Relaxed structures: BaRh2

In BaRh2, one Ba atom in 8 was replaced by Rb, Sr or La. All runs used one cell of 24 atoms, in which the atoms and the lattice relaxed.

BaRh2 (Fd-3m), relaxed in r2SCAN (VASP):
{"group": "Fd-3m", "origin": 2, "cell": {"a": 7.864}, "sites": [["Ba", "8a", 0.125, 0.125, 0.125], ["Rh", "16d", 0, 0, 0.5]]}

BaRh2 (Fd-3m), relaxed in PBEsol (VASP):
{"group": "Fd-3m", "origin": 2, "cell": {"a": 7.76}, "sites": [["Ba", "8a", 0.125, 0.125, 0.125], ["Rh", "16d", 0, 0, 0.5]]}

Rb substituting for Ba in BaRh2 (Fd-3m), 1 in 8, relaxed in r2SCAN (VASP):
{"group": "P-43m", "cell": {"a": 7.868}, "sites": [["Ba", "3c", 0, 0.5, 0.5], ["Ba", "4e", 0.2418, 0.2418, 0.2418], ["Rb", "1a", 0, 0, 0], ["Rh", "4e", 0.3749, 0.3749, 0.6251], ["Rh", "12i", 0.1289, 0.1289, 0.6173]]}

Rb substituting for Ba in BaRh2 (Fd-3m), 1 in 8, relaxed in PBEsol (VASP):
{"group": "P-43m", "cell": {"a": 7.764}, "sites": [["Ba", "3c", 0, 0.5, 0.5], ["Ba", "4e", 0.2423, 0.2423, 0.2423], ["Rb", "1a", 0, 0, 0], ["Rh", "4e", 0.375, 0.375, 0.625], ["Rh", "12i", 0.1288, 0.1288, 0.6174]]}

Sr substituting for Ba in BaRh2 (Fd-3m), 1 in 8, relaxed in r2SCAN (VASP):
{"group": "P-43m", "cell": {"a": 7.852}, "sites": [["Ba", "3c", 0, 0.5, 0.5], ["Ba", "4e", 0.2529, 0.2529, 0.2529], ["Rh", "4e", 0.3766, 0.3766, 0.6234], ["Rh", "12i", 0.1201, 0.1201, 0.6367], ["Sr", "1a", 0, 0, 0]]}

Sr substituting for Ba in BaRh2 (Fd-3m), 1 in 8, relaxed in PBEsol (VASP):
{"group": "P-43m", "cell": {"a": 7.749}, "sites": [["Ba", "3c", 0, 0.5, 0.5], ["Ba", "4e", 0.2532, 0.2532, 0.2532], ["Rh", "4e", 0.3763, 0.3763, 0.6237], ["Rh", "12i", 0.1203, 0.1203, 0.6358], ["Sr", "1a", 0, 0, 0]]}

La substituting for Ba in BaRh2 (Fd-3m), 1 in 8, relaxed in r2SCAN (VASP):
{"group": "P-43m", "cell": {"a": 7.846}, "sites": [["Ba", "3c", 0, 0.5, 0.5], ["Ba", "4e", 0.2551, 0.2551, 0.2551], ["La", "1a", 0, 0, 0], ["Rh", "4e", 0.3752, 0.3752, 0.6248], ["Rh", "12i", 0.1191, 0.1191, 0.6379]]}

La substituting for Ba in BaRh2 (Fd-3m), 1 in 8, relaxed in PBEsol (VASP):
{"group": "P-43m", "cell": {"a": 7.743}, "sites": [["Ba", "3c", 0, 0.5, 0.5], ["Ba", "4e", 0.2551, 0.2551, 0.2551], ["La", "1a", 0, 0, 0], ["Rh", "4e", 0.3752, 0.3752, 0.6248], ["Rh", "12i", 0.1195, 0.1195, 0.6367]]}
